Relaxed structures: LaCeBr6

A uniaxial stress strained LaCeBr6 along [11-20]. Positive strain is tensile. The atoms and the rest of the lattice relaxed, so that the only stress is the imposed one.

LaCeBr6 (P-6), -2% uniaxial strain along [11-20], spin-polarized, relaxed in PBE (GPAW):
{"group": "Pm", "cell": {"a": 8.014, "b": 4.475, "c": 8.133, "beta": 119.48}, "sites": [["Br", "1a", 0.0886, 0, 0.698], ["Br", "1a", 0.302, 0, 0.3934], ["Br", "1a", 0.612, 0, 0.9112], ["Br", "1b", 0.3846, 0.5, 0.086], ["Br", "1b", 0.6984, 0.5, 0.6103], ["Br", "1b", 0.9142, 0.5, 0.3011], ["Ce", "1b", 0.3354, 0.5, 0.6689], ["La", "1a", 0.6649, 0, 0.3312]]}

LaCeBr6 (P-6), -1% uniaxial strain along [11-20], spin-polarized, relaxed in PBE (GPAW):
{"group": "Pm", "cell": {"a": 8.096, "b": 4.453, "c": 8.149, "beta": 119.71}, "sites": [["Br", "1a", 0.0906, 0, 0.3921], ["Br", "1a", 0.3006, 0, 0.91], ["Br", "1a", 0.6083, 0, 0.6983], ["Br", "1b", 0.388, 0.5, 0.3012], ["Br", "1b", 0.7004, 0.5, 0.0873], ["Br", "1b", 0.9122, 0.5, 0.6114], ["Ce", "1b", 0.3329, 0.5, 0.6672], ["La", "1a", 0.6669, 0, 0.3326]]}

LaCeBr6 (P-6), +1% uniaxial strain along [11-20], spin-polarized, relaxed in PBE (GPAW):
{"group": "Pm", "cell": {"a": 8.195, "b": 4.408, "c": 8.199, "beta": 119.49}, "sites": [["Br", "1a", 0.3927, 0, 0.0918], ["Br", "1a", 0.6976, 0, 0.6053], ["Br", "1a", 0.9086, 0, 0.3013], ["Br", "1b", 0.0887, 0.5, 0.7001], ["Br", "1b", 0.3016, 0.5, 0.3908], ["Br", "1b", 0.6109, 0.5, 0.9109], ["Ce", "1b", 0.666, 0.5, 0.3318], ["La", "1a", 0.3338, 0, 0.668]]}

LaCeBr6 (P-6), +2% uniaxial strain along [11-20], spin-polarized, relaxed in PBE (GPAW):
{"group": "Pm", "cell": {"a": 8.219, "b": 4.386, "c": 8.224, "beta": 119.03}, "sites": [["Br", "1a", 0.3934, 0, 0.0928], ["Br", "1a", 0.6967, 0, 0.6034], ["Br", "1a", 0.9079, 0, 0.3007], ["Br", "1b", 0.0895, 0.5, 0.7008], ["Br", "1b", 0.3024, 0.5, 0.3927], ["Br", "1b", 0.6104, 0.5, 0.9098], ["Ce", "1b", 0.6654, 0.5, 0.3305], ["La", "1a", 0.3344, 0, 0.6693]]}

LaCeBr6 (P-6), +2% uniaxial strain along [11-20], other dimensions held, spin-polarized, relaxed in PBE (GPAW):
{"group": "Pm", "cell": {"a": 8.219, "b": 4.429, "c": 8.219, "beta": 119.01}, "sites": [["Br", "1a", 0.3974, 0, 0.3042], ["Br", "1a", 0.6983, 0, 0.0921], ["Br", "1a", 0.9072, 0, 0.6057], ["Br", "1b", 0.0902, 0.5, 0.3908], ["Br", "1b", 0.3004, 0.5, 0.9105], ["Br", "1b", 0.6064, 0.5, 0.6964], ["Ce", "1b", 0.6695, 0.5, 0.3346], ["La", "1a", 0.3307, 0, 0.6658]]}
